Relaxed structures: In2GaAl3N6

One point defect at a time was put into In2GaAl3N6: N vacancy (site 3 of 6); Al interstitial. The perfect cell has 36 atoms. Its lattice was held, and the atoms relaxed.

In2GaAl3N6 (Cm), relaxed in PBEsol (VASP):
{"group": "Cm", "cell": {"a": 12.049, "b": 3.244, "c": 7.699, "beta": 104.88}, "sites": [["Al", "2a", 0.0501, 0.5, 0.1105], ["Al", "2a", 0.1048, 0.5, 0.7241], ["Al", "2a", 0.4507, 0.5, 0.3927], ["Ga", "2a", 0.395, 0.5, 0.7758], ["In", "2a", 0.2207, 0, 0.4524], ["In", "2a", 0.2773, 0, 0.0518], ["N", "2a", 0.0849, 0, 0.5863], ["N", "2a", 0.1338, 0, 0.1706], ["N", "2a", 0.2581, 0.5, 0.8694], ["N", "2a", 0.3356, 0.5, 0.5172], ["N", "2a", 0.4408, 0, 0.2526], ["N", "2a", 0.4884, 0, 0.8565]]}

A neutral N vacancy (site 3 of 6) in In2GaAl3N6 (Cm), 36-atom cell, spin-polarized, relaxed in PBEsol (VASP):
35
Lattice="-1.96 0 7.4449 -6.0246 -4.8663 0.0133 6.0246 -4.8663 -0.0133" pbc="T T T"
In 3.219 -6.488 0.378
In -2.786 -4.86 0.392
In 3.239 -3.25 0.379
Al 0.377 -8.107 0.82
Al 0.377 -4.87 0.82
Al 0.357 -1.622 0.844
N -4.767 -4.876 1.249
N 1.258 -3.234 1.236
N 1.265 -6.488 1.275
N -1.214 -8.112 1.887
N -1.214 -4.865 1.887
N -1.224 -1.622 1.887
Al -1.369 -6.488 2.924
Al 4.654 -4.864 2.911
Al -1.371 -3.247 2.925
In 1.786 -3.263 3.344
In 1.767 -6.488 3.37
In -4.238 -4.847 3.357
N -3.009 -6.488 3.846
N 3.043 -4.88 3.869
N -2.982 -3.231 3.882
N -0.138 -6.488 4.366
N -6.151 -4.865 4.374
N -0.126 -3.245 4.361
Al -0.077 -1.622 5.326
Al -0.158 -8.104 5.392
Al -0.158 -4.873 5.392
Ga -2.785 -6.488 5.765
Ga 3.268 -4.886 5.799
Ga -2.757 -3.225 5.813
N -1.816 -8.097 6.379
N -1.816 -4.88 6.379
N -4.624 -6.488 6.484
N 1.41 -4.867 6.461
N -4.615 -3.244 6.475

A neutral Al interstitial in In2GaAl3N6 (Cm), 36-atom cell, spin-polarized, relaxed in PBEsol (VASP):
37
Lattice="-1.96 0 7.4449 -6.0246 -4.8663 0.0133 6.0246 -4.8663 -0.0133" pbc="T T T"
In -2.672 -4.866 0.301
In 3.146 -6.613 0.618
In 3.146 -3.119 0.618
Al 0.542 -4.866 0.712
Al 0.422 -8.131 0.766
Al 0.422 -1.601 0.766
N -4.696 -4.866 1.229
N 1.192 -6.551 1.401
N 1.192 -3.181 1.401
N -1.136 -8.097 1.837
N -1.148 -4.866 1.82
N -1.136 -1.636 1.837
Al 4.821 -4.866 2.755
Al -1.285 -6.469 2.853
Al -1.285 -3.264 2.853
In -4.164 -4.866 3.31
In 1.826 -6.422 3.428
In 1.826 -3.31 3.428
N 3.232 -4.866 3.668
N -2.945 -6.511 3.804
N -2.945 -3.222 3.804
N -0.114 -6.421 4.344
N -0.114 -3.311 4.344
N -6.142 -4.866 4.435
Al 0.008 -7.972 5.373
Al -0.489 -4.866 5.367
Al 4.11 -4.866 5.367
Al 0.008 -1.76 5.373
Ga -2.771 -6.573 5.733
Ga -2.771 -3.16 5.733
Ga 1.977 -4.866 6.135
N -1.615 -8.066 6.311
N -2.093 -4.866 6.336
N -1.615 -1.666 6.311
N -4.541 -6.61 6.49
N -4.541 -3.123 6.49
N 0.392 -4.866 7.044
